Relaxed structures: SrZrAs2O8

Hydrostatic pressure was applied to SrZrAs2O8. The atoms and the lattice relaxed at each pressure.

SrZrAs2O8 (C2/m), relaxed in r2SCAN (our DFT code):
{"group": "C2/m", "cell": {"a": 8.453, "b": 5.604, "c": 7.6, "beta": 92.15}, "sites": [["As", "4i", 0.1333, 0.5, 0.2712], ["O", "4i", 0.2071, 0.5, 0.0734], ["O", "4i", 0.2377, 0, 0.5548], ["O", "8j", 0.0197, 0.2511, 0.2941], ["Sr", "2a", 0, 0, 0], ["Zr", "2c", 0, 0, 0.5]]}

SrZrAs2O8 (C2/m), relaxed in BEEF-vdW (VASP):
{"group": "C2/m", "cell": {"a": 8.645, "b": 5.693, "c": 7.709, "beta": 91.63}, "sites": [["As", "4i", 0.1368, 0.5, 0.2718], ["O", "4i", 0.2091, 0.5, 0.0719], ["O", "4i", 0.2332, 0, 0.5561], ["O", "8j", 0.0232, 0.2504, 0.2958], ["Sr", "2a", 0, 0, 0], ["Zr", "2c", 0, 0, 0.5]]}

SrZrAs2O8 (C2/m), at 4 GPa, relaxed in r2SCAN (our DFT code):
{"group": "C2/m", "cell": {"a": 8.026, "b": 5.574, "c": 7.457, "beta": 93.94}, "sites": [["As", "4i", 0.1183, 0.5, 0.2682], ["O", "4i", 0.195, 0.5, 0.0688], ["O", "4i", 0.2471, 0.5, 0.4559], ["O", "8j", 0.0014, 0.2488, 0.2883], ["Sr", "2a", 0, 0, 0], ["Zr", "2c", 0, 0, 0.5]]}

SrZrAs2O8 (C2/m), at 4 GPa, relaxed in PBEsol (our DFT code):
{"group": "C2/m", "cell": {"a": 8.009, "b": 5.573, "c": 7.414, "beta": 93.76}, "sites": [["As", "4i", 0.119, 0.5, 0.2674], ["O", "4i", 0.1964, 0.5, 0.0657], ["O", "4i", 0.2471, 0.5, 0.4581], ["O", "8j", 0.0008, 0.2472, 0.2873], ["Sr", "2a", 0, 0, 0], ["Zr", "2c", 0, 0, 0.5]]}

SrZrAs2O8 (C2/m), at 4 GPa, relaxed in BEEF-vdW (VASP):
{"group": "C2/m", "cell": {"a": 8.222, "b": 5.655, "c": 7.538, "beta": 93.25}, "sites": [["As", "4i", 0.1234, 0.5, 0.2691], ["O", "4i", 0.1983, 0.5, 0.0668], ["O", "4i", 0.248, 0, 0.5443], ["O", "8j", 0.0062, 0.2483, 0.29], ["Sr", "2a", 0, 0, 0], ["Zr", "2c", 0, 0, 0.5]]}

SrZrAs2O8 (C2/m), at 8 GPa, relaxed in r2SCAN (our DFT code):
{"group": "C2/m", "cell": {"a": 7.712, "b": 5.54, "c": 7.368, "beta": 95.09}, "sites": [["As", "4i", 0.1073, 0.5, 0.2663], ["O", "4i", 0.1877, 0.5, 0.0667], ["O", "4i", 0.2359, 0.5, 0.4631], ["O", "8j", 0.0124, 0.2467, 0.7158], ["Sr", "2a", 0, 0, 0], ["Zr", "2c", 0, 0, 0.5]]}

SrZrAs2O8 (C2/m), at 8 GPa, relaxed in PBEsol (our DFT code):
{"group": "C2/m", "cell": {"a": 7.661, "b": 5.538, "c": 7.328, "beta": 95.07}, "sites": [["As", "4i", 0.1066, 0.5, 0.2654], ["O", "4i", 0.1879, 0.5, 0.0636], ["O", "4i", 0.2345, 0.5, 0.466], ["O", "8j", 0.0145, 0.2447, 0.7171], ["Sr", "2a", 0, 0, 0], ["Zr", "2c", 0, 0, 0.5]]}

SrZrAs2O8 (C2/m), at 8 GPa, relaxed in BEEF-vdW (VASP):
{"group": "C2/m", "cell": {"a": 7.868, "b": 5.62, "c": 7.435, "beta": 94.55}, "sites": [["As", "4i", 0.1117, 0.5, 0.2672], ["O", "4i", 0.19, 0.5, 0.0642], ["O", "4i", 0.2398, 0.5, 0.4644], ["O", "8j", 0.0083, 0.2461, 0.7143], ["Sr", "2a", 0, 0, 0], ["Zr", "2c", 0, 0, 0.5]]}

SrZrAs2O8 (C2/m), at 12 GPa, relaxed in r2SCAN (our DFT code):
{"group": "C2/m", "cell": {"a": 7.487, "b": 5.501, "c": 7.307, "beta": 95.83}, "sites": [["As", "4i", 0.0995, 0.5, 0.2645], ["O", "4i", 0.1833, 0.5, 0.0652], ["O", "4i", 0.2278, 0.5, 0.4677], ["O", "8j", 0.0224, 0.2449, 0.719], ["Sr", "2a", 0, 0, 0], ["Zr", "2c", 0, 0, 0.5]]}

SrZrAs2O8 (C2/m), at 12 GPa, relaxed in PBEsol (our DFT code):
{"group": "C2/m", "cell": {"a": 7.426, "b": 5.497, "c": 7.268, "beta": 95.85}, "sites": [["As", "4i", 0.0983, 0.5, 0.2635], ["O", "4i", 0.1832, 0.5, 0.062], ["O", "4i", 0.226, 0.5, 0.4705], ["O", "8j", 0.025, 0.2427, 0.7205], ["Sr", "2a", 0, 0, 0], ["Zr", "2c", 0, 0, 0.5]]}

SrZrAs2O8 (C2/m), at 12 GPa, relaxed in BEEF-vdW (VASP):
{"group": "C2/m", "cell": {"a": 7.605, "b": 5.58, "c": 7.365, "beta": 95.47}, "sites": [["As", "4i", 0.1027, 0.5, 0.2655], ["O", "4i", 0.1847, 0.5, 0.0627], ["O", "4i", 0.2306, 0.5, 0.4701], ["O", "8j", 0.0196, 0.244, 0.7178], ["Sr", "2a", 0, 0, 0], ["Zr", "2c", 0, 0, 0.5]]}
